Magnetic moments of V4AgO10 (Cm)

The starting structure is Materials Project mp-1216506.

VASP relaxed the atoms and the lattice in PBE+U, with PBE PAW potentials (O, V_pv, Ag), a 520 eV cutoff, Gaussian smearing of 0.05 eV, U = 3.25 eV on V d and 7×7×3 k-points along the computed cell's own vectors. r2SCAN was run once at that geometry, with no U, from the same starting spins. The spins are collinear and spin–orbit coupling is left out, so no moment has an orbital part. An atom's moment is the part within a sphere round it, so the atoms' moments needn't add up to the cell's. In a test, such moments on V to Ni lay typically 0.2 to 0.4 μB from measured ordered moments.

Computing times, on virtual CPUs of a shared Intel Xeon server
Method | k-points | Work | Runs | Total CPU time
PBE+U (VASP) | 7×7×3 | 1 cell of 15 atoms, relaxed | 14 | 5.8 h
r2SCAN (VASP) | 7×7×3 | 1 cell of 15 atoms, fixed geometry | 1 | 1.7 h
A total includes any relaxation, mostly from another method's geometry, and further runs for band edges, spin states, other properties or references, whose cells and meshes can differ.

The PBE+U formation energy is against the pure elements, each relaxed by the same method but with no U on V. It includes the fitted corrections of Wang et al. (2021) that the Materials Project uses: −0.687 eV for each O and −1.700 eV for each V. In a test on known compounds, such values lay typically 0.05 eV per atom from measured enthalpies, and over 0.18 in one case of ten. It doesn't show whether the crystal is stable against other compounds.

The crystal is monoclinic (Cm). Its 15-atom cell in POSCAR format:
V4AgO10
1.0
5.9814 -1.8459 -0.0865
5.9814 1.8459 -0.0865
-0.3689 0 9.0383
O V Ag
10 4 1
Direct
0.6094 0.6094 0.6404
0.3925 0.3925 0.3622
0.2388 0.2388 0.6121
0.7579 0.7579 0.3792
0.0583 0.0583 0.8463
0.9231 0.9231 0.1541
0.8108 0.8108 0.85
0.2118 0.2118 0.1565
0.9301 0.9301 0.5895
0.0776 0.0776 0.3843
0.0711 0.0711 0.6689
0.929 0.929 0.3392
0.7769 0.7769 0.6664
0.2242 0.2242 0.3358
0.3719 0.3719 0.9905

Spin moments in μB, in the same order of atoms:
PBE+U: −0.01 0.00 −0.01 0.00 −0.01 0.00 −0.09 0.00 −0.03 0.00 0.09 0.01 1.02 0.01 −0.01
r2SCAN: −0.01 −0.01 −0.02 −0.01 −0.02 −0.03 −0.09 −0.03 −0.05 −0.04 0.14 0.18 0.74 0.21 −0.02

Property | Method and value
Net spin moment of the 15-atom cell | PBE+U gives 1.00 μB, r2SCAN gives 1.00 μB
Formation energy | PBE+U gives −2.125 eV/atom
Volume | PBE+U gives 13.30 Å³ per atom

In PBE+U the state given has parallel spins, and a gap at the computed k-points. Its spins started with sizes of 3 μB on V. The crystal was relaxed from a start with parallel spins. No other order was tried, so the true one is left open. The relaxation kept the symmetry of the atoms and their starting spins. Any distortions of under 0.02 Å were then averaged out.